Relaxed structures: NaMg14Nb

Biaxial strain was applied to NaMg14Nb in the (11-20) plane. Positive strain is tensile. The atoms and the rest of the lattice relaxed, so that the only stress is the imposed one.

NaMg14Nb (P-6m2), -1.5% biaxial strain in the (11-20) plane, relaxed in PBEsol (VASP):
{"group": "Amm2", "cell": {"a": 10.004, "b": 6.475, "c": 10.818}, "sites": [["Mg", "2a", 0, 0, 0.5028], ["Mg", "2b", 0.5, 0, 0.5034], ["Mg", "4c", 0.2404, 0, 0.8354], ["Mg", "4c", 0.2523, 0, 0.3279], ["Mg", "4d", 0, 0.2485, 0.7538], ["Mg", "4e", 0.5, 0.2441, 0.752], ["Mg", "8f", 0.24, 0.2446, 0.078], ["Na", "2b", 0.5, 0, 0.005], ["Nb", "2a", 0, 0, 0.0053]]}

NaMg14Nb (P-6m2), +1.5% biaxial strain in the (11-20) plane, relaxed in PBEsol (VASP):
{"group": "Amm2", "cell": {"a": 10.309, "b": 6.261, "c": 11.147}, "sites": [["Mg", "2a", 0, 0, 0.5018], ["Mg", "2b", 0.5, 0, 0.4988], ["Mg", "4c", 0.2375, 0, 0.1606], ["Mg", "4c", 0.2529, 0, 0.6637], ["Mg", "4d", 0, 0.2495, 0.7522], ["Mg", "4e", 0.5, 0.2476, 0.2532], ["Mg", "8f", 0.2379, 0.2434, 0.9169], ["Na", "2b", 0.5, 0, 0.0029], ["Nb", "2a", 0, 0, 0.0027]]}

NaMg14Nb (P-6m2), +3% biaxial strain in the (11-20) plane, relaxed in PBEsol (VASP):
{"group": "Amm2", "cell": {"a": 10.461, "b": 6.22, "c": 11.312}, "sites": [["Mg", "2a", 0, 0, 0.5032], ["Mg", "2b", 0.5, 0, 0.4993], ["Mg", "4c", 0.2359, 0, 0.1593], ["Mg", "4c", 0.2532, 0, 0.6621], ["Mg", "4d", 0, 0.2491, 0.7535], ["Mg", "4e", 0.5, 0.2481, 0.2545], ["Mg", "8f", 0.2364, 0.2435, 0.9159], ["Na", "2b", 0.5, 0, 0.0046], ["Nb", "2a", 0, 0, 0.004]]}

NaMg14Nb (P-6m2), +3% biaxial strain in the (11-20) plane, other dimensions held, relaxed in PBEsol (VASP):
{"group": "Amm2", "cell": {"a": 10.461, "b": 6.341, "c": 11.312}, "sites": [["Mg", "2a", 0, 0, 0.5023], ["Mg", "2b", 0.5, 0, 0.4984], ["Mg", "4c", 0.2354, 0, 0.16], ["Mg", "4c", 0.2537, 0, 0.6637], ["Mg", "4d", 0, 0.2489, 0.7521], ["Mg", "4e", 0.5, 0.2473, 0.2535], ["Mg", "8f", 0.2359, 0.2427, 0.9172], ["Na", "2b", 0.5, 0, 0.0031], ["Nb", "2a", 0, 0, 0.0026]]}
